Tetragonal Zn4SeSTe2 from first principles

Zn4SeSTe2 was modelled from Zn2SeTe (I-42d) by replacing 50% of the Se by S in an ordered pattern.

The geometry is from PBEsol (VASP, 450 eV cutoff) under symmetry constraints. Values from the hybrid HSE06 (VASP), the machine-learned potential PET-MAD-S 1.6+D3(BJ) and r2SCAN (GPAW) follow a separate relaxation.

Computing times, on virtual CPUs of a shared Intel Xeon server
Method | k-points | One run
PBEsol (VASP) | 6×6×6 | not given
r2SCAN (GPAW) | 6×6×6 | 25 min on 8 CPUs
PBEsol0 (VASP) | 3×3×3 | not given
HSE06 (VASP) | 3×3×3 | not given
PET-MAD-S 1.6+D3(BJ) | n/a | under 1 s on 1 CPU
One run is the wall time to compute the 8-atom cell from scratch, at fixed geometry with those k-points, plus any analysis of its bands, orbitals and charges, which differs between methods. Semilocal runs correct the energies, forces and stresses of PBEsol0 (VASP) and HSE06 (VASP) for a coarse k-mesh, and a single run's time leaves them out.

Spin-orbit coupling is left out of the properties listed below, though the crystal holds Te. The formation energy's elemental references include the S8 molecule. The HSE06 k-mesh is coarse, which can put its gap about 0.05 eV off.

Property | PBEsol | HSE06 | PET-MAD-S 1.6+D3(BJ) | r2SCAN
Band gap (eV) | 1.29 | 2.27 | n/a | 1.92
Formation energy (eV/atom) | −0.546 | −0.732 | −0.737 | −0.725
Volume per atom (Å³) | 24.13 | 24.99 | 24.12 | 24.36
Bulk modulus (GPa) | 60 | n/a | 58 | n/a
Harmonic-mean electron mass (m_e) | 0.101 | 0.134 | n/a | n/a
Harmonic-mean hole mass (m_e) | 0.25 | 0.34 | n/a | n/a
Shear modulus (GPa) | 27 | n/a | 27 | n/a

In PBEsol the gap is direct; the conduction edge is mainly Zn s and Te s. The force field Stillinger-Weber disagrees on the bulk modulus, giving 83 GPa. The hybrid PBEsol0 in the program VASP disagrees on the band gap, giving 2.97 eV.

At 0 K, PBEsol finds no imaginary vibration at the zone centre.

The crystal is tetragonal, I-4 (No. 82), with a = 5.785 Å, c = 11.534 Å. Its sites are Zn 8g (0.259, 0.218, 0.3717); S 2d (1/2, 0, 1/4); Se 2b (0, 0, 1/2); Te 2c (0, 1/2, 1/4), 2a (0, 0, 0). Zn has 1 S at 2.35, 1 Se at 2.45 and 2 Te at 2.61 to 2.62 Å.